Relaxed structures: Sr2RuO2S2

A uniaxial stress strained Sr2RuO2S2 along [001]. Positive strain is tensile. Indices refer to the conventional cell of the ordered crystal (Imm2). The atoms and the rest of the lattice relaxed, so that the only stress is the imposed one.

Sr2RuO2S2 (Imm2), +0.5% uniaxial strain along [001], relaxed in PBE (VASP):
{"group": "Imm2", "cell": {"a": 3.87, "b": 4.611, "c": 14.59}, "sites": [["O", "2a", 0, 0, 0.8385], ["O", "2b", 0, 0.5, 0.4738], ["Ru", "2a", 0, 0, 0.9762], ["S", "2a", 0, 0, 0.1626], ["S", "2b", 0, 0.5, 0.0159], ["Sr", "2a", 0, 0, 0.3624], ["Sr", "2a", 0, 0, 0.6706]]}

Sr2RuO2S2 (Imm2), +1% uniaxial strain along [001], relaxed in PBE (VASP):
{"group": "Imm2", "cell": {"a": 3.867, "b": 4.604, "c": 14.663}, "sites": [["O", "2a", 0, 0, 0.8387], ["O", "2b", 0, 0.5, 0.4736], ["Ru", "2a", 0, 0, 0.9759], ["S", "2a", 0, 0, 0.1629], ["S", "2b", 0, 0.5, 0.0157], ["Sr", "2a", 0, 0, 0.3624], ["Sr", "2a", 0, 0, 0.6707]]}

Sr2RuO2S2 (Imm2), +1.5% uniaxial strain along [001], relaxed in PBE (VASP):
{"group": "Imm2", "cell": {"a": 3.867, "b": 4.594, "c": 14.735}, "sites": [["O", "2a", 0, 0, 0.8389], ["O", "2b", 0, 0.5, 0.4732], ["Ru", "2a", 0, 0, 0.9756], ["S", "2a", 0, 0, 0.1633], ["S", "2b", 0, 0.5, 0.0157], ["Sr", "2a", 0, 0, 0.3624], ["Sr", "2a", 0, 0, 0.6708]]}

Sr2RuO2S2 (Imm2), +1.5% uniaxial strain along [001], other dimensions held, relaxed in PBE (VASP):
{"group": "Imm2", "cell": {"a": 3.873, "b": 4.617, "c": 14.735}, "sites": [["O", "2a", 0, 0, 0.839], ["O", "2b", 0, 0.5, 0.4734], ["Ru", "2a", 0, 0, 0.9756], ["S", "2a", 0, 0, 0.1632], ["S", "2b", 0, 0.5, 0.0155], ["Sr", "2a", 0, 0, 0.3625], ["Sr", "2a", 0, 0, 0.6708]]}
